Crystal record: Ti2W3CN4 (P3m1)

The starting structure is that of WN (P-6m2), with 1/5 of the N replaced by C and 2/5 of the W replaced by Ti in one ordered arrangement.

How was it computed?
VASP relaxed the cell in PBEsol, with PBE PAW potentials (C, N, Ti_sv, W_sv), a 520 eV cutoff, Gaussian smearing of 0.1 eV. A copy was also relaxed with the machine-learned potential PET-MAD-S 1.6.

Computing times, on virtual CPUs of a shared server
Method | k-points | One run
PBEsol (VASP) | 13×13×3 | not given
MS2 (GPAW) | 13×13×3 | 3.3 min on 8 CPUs
PET-MAD-S 1.6 | n/a | under 1 s on 1 CPU
One run is the wall time to compute the 10-atom cell from scratch, at fixed geometry with those k-points, plus any analysis of its bands, orbitals and charges, which differs between methods.

The density of states is a broadened average over interpolated bands, and can be 20% or more from the value at the Fermi level itself. The formation energy's elemental references include diamond-cubic C. The k-mesh alone can make changes of about 3% in the density of states, so its trend here is hardly resolved.

Where are the atoms?
{"space_group": "P3m1 (No. 156)", "abc_angstrom": [2.869, 2.869, 13.886], "angles": [90, 90, 120], "sites": [["C", "1a", 0, 0, 0.1995], ["N", "1a", 0, 0, 0.9993], ["N", "1a", 0, 0, 0.7999], ["N", "1a", 0, 0, 0.6002], ["N", "1a", 0, 0, 0.4017], ["Ti", "1b", 0.3333, 0.6667, 0.895], ["Ti", "1b", 0.3333, 0.6667, 0.705], ["W", "1b", 0.3333, 0.6667, 0.5039], ["W", "1b", 0.3333, 0.6667, 0.2991], ["W", "1b", 0.3333, 0.6667, 0.0965]]}

What is known of its stability?
At 0 K, PET-MAD-S 1.6 finds no imaginary vibration in a supercell of 40 atoms.

What does the calculation predict?
Property | PBEsol | PET-MAD-S 1.6
Formation energy (eV/atom) | −0.948 | −0.918
Volume per atom (Å³) | 9.90 | 10.03
Bulk modulus (GPa) | n/a | 274
Density of states at E_F (states/eV per atom) | 0.39 | n/a

It has no band gap in PBEsol, and the states at the Fermi level are mainly Ti d and W d. All-electron revPBE in the program Elk has no result, as it failed a test of convergence.